PbSiCS (R3m)

The starting structure is that of GaP (F-43m), with Ga replaced by equal parts of Pb and Si and P replaced by equal parts of C and S in one ordered arrangement.

The geometry is from PBE+D3(BJ) (GPAW, 550 eV cutoff) under symmetry constraints. Single-point runs followed with the hybrid HSEsol (VASP). Values from revPBE+D3(BJ)+SOC (VASP) follow a separate relaxation.

Computing times, on virtual CPUs of a shared server
Method | k-points | One run
PBE+D3(BJ) (GPAW) | 9×9×9 | 96 s on 4 CPUs
revPBE+D3(BJ)+SOC (VASP) | 9×9×9 | not given
r2SCAN (VASP) | 9×9×9 | not given
HSEsol (VASP) | 5×5×5 | not given
One run is the wall time to compute the 4-atom cell from scratch, at fixed geometry with those k-points, plus any analysis of its bands, orbitals and charges, which differs between methods.

The formation energy's elemental references include diamond-cubic C and the S8 molecule.

data_PbSiCS
_symmetry_space_group_name_H-M 'R3m'
_symmetry_Int_Tables_number 160
_cell_length_a 3.564
_cell_length_b 3.564
_cell_length_c 23.677
_cell_angle_alpha 90
_cell_angle_beta 90
_cell_angle_gamma 120
loop_
_atom_site_label
_atom_site_fract_x
_atom_site_fract_y
_atom_site_fract_z
C1 0 0 0.401
Si1 0 0 0.4738
S1 0 0 0.8547
Pb1 0 0 0.0206

Si has 1 C at 1.72 and 3 S at 2.35 Å; Pb has 3 C at 2.34 Å.

Band gap (eV): PBE+D3(BJ) gives 0.49, HSEsol gives 1.06, revPBE+D3(BJ)+SOC gives 0.45
Formation energy (eV/atom): PBE+D3(BJ) gives 0.393
Volume per atom (Å³): PBE+D3(BJ) gives 21.71, revPBE+D3(BJ)+SOC gives 21.16
Harmonic-mean electron mass (m_e): PBE+D3(BJ) gives 0.261, revPBE+D3(BJ)+SOC gives 0.261

In PBE+D3(BJ) the gap is nearly direct; the conduction edge is mainly Si p and S s.

At 0 K, PBE+D3(BJ) in the program VASP finds no imaginary vibration at the zone centre, though local-orbital PBEsol+D3 in the program SIESTA finds it unstable against strain. In PBE+D3(BJ) it is unstable against its elements.